Relaxed structures: Ba2ZrTiO6

A uniaxial stress strained Ba2ZrTiO6 along [110]. Positive strain is tensile. The atoms and the rest of the lattice relaxed, so that the only stress is the imposed one.

Ba2ZrTiO6 (Fm-3m), +0.5% uniaxial strain along [110], relaxed in PBEsol:
{"group": "Immm", "cell": {"a": 5.749, "b": 5.786, "c": 8.133}, "sites": [["Ba", "4j", 0, 0.5, 0.2503], ["O", "4i", 0, 0, 0.2426], ["O", "8n", 0.2429, 0.2427, 0], ["Ti", "2a", 0, 0, 0], ["Zr", "2c", 0, 0, 0.5]]}

Ba2ZrTiO6 (Fm-3m), +1% uniaxial strain along [110], relaxed in PBEsol:
{"group": "Immm", "cell": {"a": 5.742, "b": 5.815, "c": 8.124}, "sites": [["Ba", "4j", 0, 0.5, 0.2505], ["O", "4i", 0, 0, 0.2426], ["O", "8n", 0.2431, 0.2426, 0], ["Ti", "2a", 0, 0, 0], ["Zr", "2c", 0, 0, 0.5]]}

Ba2ZrTiO6 (Fm-3m), +1.5% uniaxial strain along [110], relaxed in PBEsol:
{"group": "Immm", "cell": {"a": 5.734, "b": 5.844, "c": 8.116}, "sites": [["Ba", "4j", 0, 0.5, 0.2508], ["O", "4i", 0, 0, 0.2425], ["O", "8n", 0.2433, 0.2425, 0], ["Ti", "2a", 0, 0, 0], ["Zr", "2c", 0, 0, 0.5]]}

Ba2ZrTiO6 (Fm-3m), +1.5% uniaxial strain along [110], other dimensions held, relaxed in PBEsol:
{"group": "Immm", "cell": {"a": 5.757, "b": 5.844, "c": 8.142}, "sites": [["Ba", "4j", 0, 0.5, 0.2507], ["O", "4i", 0, 0, 0.2425], ["O", "8n", 0.2433, 0.2426, 0], ["Ti", "2a", 0, 0, 0], ["Zr", "2c", 0, 0, 0.5]]}
